Relaxed structures: Si3C

The amount of Sb in Si3C was varied, by putting it in place of one Si atom (next to 4 Si) in cells of 40, 16 and 8 atoms. In each cell the atoms and the lattice relaxed.

Sb substituting for Si (next to 4 Si) in Si3C (P-4m2), 3.33% Sb, relaxed in r2SCAN (VASP):
{"group": "I-4", "cell": {"a": 10.91, "c": 10.024}, "sites": [["C", "2c", 0, 0.5, 0.25], ["C", "2d", 0, 0.5, 0.75], ["C", "8g", 0.1002, 0.2008, 0.7466], ["C", "8g", 0.1014, 0.2015, 0.2538], ["Sb", "2a", 0, 0, 0], ["Si", "2b", 0, 0, 0.5], ["Si", "8g", 0.0492, 0.3515, 0.6464], ["Si", "8g", 0.0499, 0.8495, 0.3538], ["Si", "8g", 0.0511, 0.3498, 0.15], ["Si", "8g", 0.0541, 0.8382, 0.8387], ["Si", "8g", 0.0983, 0.6993, 0.0007], ["Si", "8g", 0.1011, 0.6992, 0.4997], ["Si", "8g", 0.2477, 0.2484, 0.8533]]}

Sb substituting for Si (next to 4 Si) in Si3C (P-4m2), 3.33% Sb, relaxed in PBE (VASP):
{"group": "I-4", "cell": {"a": 10.952, "c": 10.081}, "sites": [["C", "2c", 0, 0.5, 0.25], ["C", "2d", 0, 0.5, 0.75], ["C", "8g", 0.1004, 0.2008, 0.7463], ["C", "8g", 0.1013, 0.2017, 0.2541], ["Sb", "2a", 0, 0, 0], ["Si", "2b", 0, 0, 0.5], ["Si", "8g", 0.0493, 0.3516, 0.6467], ["Si", "8g", 0.0499, 0.8494, 0.3535], ["Si", "8g", 0.0512, 0.3498, 0.1506], ["Si", "8g", 0.0543, 0.8377, 0.8377], ["Si", "8g", 0.0981, 0.6994, 0.0007], ["Si", "8g", 0.1012, 0.699, 0.4999], ["Si", "8g", 0.2476, 0.2483, 0.8527]]}

Sb substituting for Si (next to 4 Si) in Si3C (P-4m2), 8.33% Sb, relaxed in r2SCAN (VASP):
{"group": "I-4m2", "cell": {"a": 6.945, "c": 10.122}, "sites": [["C", "8h", 0.2499, 0.2501, 0.25], ["Sb", "2a", 0, 0, 0], ["Si", "2b", 0, 0, 0.5], ["Si", "4f", 0, 0.5, 0.5041], ["Si", "8i", 0, 0.2486, 0.6491], ["Si", "8i", 0, 0.2717, 0.1575]]}

Sb substituting for Si (next to 4 Si) in Si3C (P-4m2), 8.33% Sb, relaxed in PBE (VASP):
{"group": "I-4m2", "cell": {"a": 6.977, "c": 10.181}, "sites": [["C", "8h", 0.2499, 0.2501, 0.75], ["Sb", "2a", 0, 0, 0], ["Si", "2b", 0, 0, 0.5], ["Si", "4f", 0, 0.5, 0.5039], ["Si", "8i", 0, 0.2486, 0.6493], ["Si", "8i", 0, 0.2718, 0.158]]}

Sb substituting for Si (next to 4 Si) in Si3C (P-4m2), 16.7% Sb, relaxed in r2SCAN (VASP):
{"group": "I-42m", "cell": {"a": 4.968, "c": 10.308}, "sites": [["C", "4d", 0, 0.5, 0.25], ["Sb", "2a", 0, 0, 0], ["Si", "2b", 0, 0, 0.5], ["Si", "8i", 0.2303, 0.2303, 0.6582]]}

Sb substituting for Si (next to 4 Si) in Si3C (P-4m2), 16.7% Sb, relaxed in PBE (VASP):
{"group": "I-42m", "cell": {"a": 4.992, "c": 10.364}, "sites": [["C", "4d", 0, 0.5, 0.25], ["Sb", "2a", 0, 0, 0], ["Si", "2b", 0, 0, 0.5], ["Si", "8i", 0.2298, 0.2298, 0.6589]]}

Sb substituting for Si (next to 4 Si) in Si3C (P-4m2), 16.7% Sb, relaxed in PBEsol (ABINIT):
{"group": "I-42m", "cell": {"a": 4.942, "c": 10.288}, "sites": [["C", "4d", 0, 0.5, 0.25], ["Sb", "2a", 0, 0, 0], ["Si", "2b", 0, 0, 0.5], ["Si", "8i", 0.2302, 0.2302, 0.6594]]}
